Relaxed structures: Co2PtAl4

The Pt and Co atoms of Co2PtAl4 were arranged in different patterns on the sites that they share. All patterns used one cell of 14 atoms with 6 of these sites, and the atoms and the lattice relaxed.

Co2PtAl4 (C2/m), R-3m order with 100% unlike pairs, relaxed in r2SCAN (VASP):
{"group": "C2/m", "cell": {"a": 7.065, "b": 4.079, "c": 6.928, "beta": 109.89}, "sites": [["Al", "4i", 0.1121, 0.5, 0.8362], ["Al", "4i", 0.1327, 0, 0.398], ["Co", "4i", 0.2446, 0.5, 0.2338], ["Pt", "2a", 0, 0, 0]]}

Co2PtAl4 (C2/m), R-3m order with 100% unlike pairs, relaxed in PBEsol (VASP):
{"group": "C2/m", "cell": {"a": 7.064, "b": 4.078, "c": 6.918, "beta": 109.92}, "sites": [["Al", "4i", 0.112, 0.5, 0.8362], ["Al", "4i", 0.1328, 0, 0.3982], ["Co", "4i", 0.2444, 0.5, 0.233], ["Pt", "2a", 0, 0, 0]]}

Co2PtAl4 (R3m), R3m order with 75% unlike pairs, relaxed in PBEsol (VASP):
{"group": "R3m", "cell": {"a": 4.074, "c": 39.442}, "sites": [["Al", "3a", 0, 0, 0.0634], ["Al", "3a", 0, 0, 0.1935], ["Al", "3a", 0, 0, 0.3055], ["Al", "3a", 0, 0, 0.4334], ["Al", "3a", 0, 0, 0.5649], ["Al", "3a", 0, 0, 0.6926], ["Al", "3a", 0, 0, 0.8138], ["Al", "3a", 0, 0, 0.9335], ["Co", "3a", 0, 0, 0.3718], ["Co", "3a", 0, 0, 0.502], ["Co", "3a", 0, 0, 0.627], ["Co", "3a", 0, 0, 0.8735], ["Pt", "3a", 0, 0, 0.1271], ["Pt", "3a", 0, 0, 0.9988]]}

Co2PtAl4 (R-3m), R-3m order with 50% unlike pairs, relaxed in r2SCAN (VASP):
{"group": "R-3m", "cell": {"a": 4.079, "c": 39.704}, "sites": [["Al", "6c", 0, 0, 0.0564], ["Al", "6c", 0, 0, 0.1867], ["Al", "6c", 0, 0, 0.3148], ["Al", "6c", 0, 0, 0.4348], ["Co", "6c", 0, 0, 0.2528], ["Co", "6c", 0, 0, 0.3756], ["Pt", "6c", 0, 0, 0.1226]]}

Co2PtAl4 (R-3m), R-3m order with 50% unlike pairs, relaxed in PBEsol (VASP):
{"group": "R-3m", "cell": {"a": 4.078, "c": 39.669}, "sites": [["Al", "6c", 0, 0, 0.0652], ["Al", "6c", 0, 0, 0.1851], ["Al", "6c", 0, 0, 0.3134], ["Al", "6c", 0, 0, 0.4438], ["Co", "6c", 0, 0, 0.1244], ["Co", "6c", 0, 0, 0.2473], ["Pt", "6c", 0, 0, 0.3774]]}

Co2PtAl4 (R3m), R3m order with 50% unlike pairs, relaxed in r2SCAN (VASP):
{"group": "R3m", "cell": {"a": 4.073, "c": 19.883}, "sites": [["Al", "3a", 0, 0, 0.1338], ["Al", "3a", 0, 0, 0.3735], ["Al", "3a", 0, 0, 0.6159], ["Al", "3a", 0, 0, 0.8763], ["Co", "3a", 0, 0, 0.2544], ["Co", "3a", 0, 0, 0.9989], ["Pt", "3a", 0, 0, 0.7476]]}

Co2PtAl4 (R3m), R3m order with 50% unlike pairs, relaxed in PBEsol (VASP):
{"group": "R3m", "cell": {"a": 4.073, "c": 19.867}, "sites": [["Al", "3a", 0, 0, 0.1238], ["Al", "3a", 0, 0, 0.3842], ["Al", "3a", 0, 0, 0.6263], ["Al", "3a", 0, 0, 0.8663], ["Co", "3a", 0, 0, 0.0009], ["Co", "3a", 0, 0, 0.7457], ["Pt", "3a", 0, 0, 0.2525]]}
